TiWV2Ge8 (C222)

TiWV2Ge8 was built from TiVGe4 (F222; itself made from TiSi2 by substitution) by replacing 50% of the Ti by W in an ordered pattern.

Method
The geometry is from PBE (VASP, 500 eV cutoff) under symmetry constraints. Values from the machine-learned potential MACE-MPA-0 and r2SCAN (GPAW) follow a separate relaxation.

Computing times, on virtual CPUs of a shared server
Method | k-points | One run
PBE (VASP) | 7×5×5 | not given
r2SCAN (GPAW) | 7×5×5 | 8.4 min on 8 CPUs
MACE-MPA-0 | n/a | under 1 s on 1 CPU
One run is the wall time to compute the 12-atom cell from scratch, at fixed geometry with those k-points, plus any analysis of its bands, orbitals and charges, which differs between methods.

The density of states is a broadened average over interpolated bands, and can be 20% or more from the value at the Fermi level itself.

Structure
data_TiWV2Ge8
_symmetry_space_group_name_H-M 'C222'
_symmetry_Int_Tables_number 21
_cell_length_a 8.619
_cell_length_b 8.715
_cell_length_c 4.932
_cell_angle_alpha 90
_cell_angle_beta 90
_cell_angle_gamma 90
loop_
_atom_site_label
_atom_site_fract_x
_atom_site_fract_y
_atom_site_fract_z
W1 0 0.5 0
Ti1 0 0 0.5
V1 0.25 0.25 0.2617
Ge1 0.0859 0.2498 0.7482
Ge2 0.333 0 0.5
Ge3 0.1668 0 0

Properties
Property | PBE | MACE-MPA-0 | r2SCAN
Formation energy (eV/atom) | −0.121 | −0.186 | n/a
Volume per atom (Å³) | 15.44 | 15.16 | 15.06
Bulk modulus (GPa) | n/a | 152 | n/a
Density of states within 0.4 eV of E_F (states/eV per atom) | 0.56 | n/a | 0.50

It has no band gap in PBE.

Stability
At 0 K, MACE-MPA-0 finds no imaginary vibration in a supercell of 24 atoms.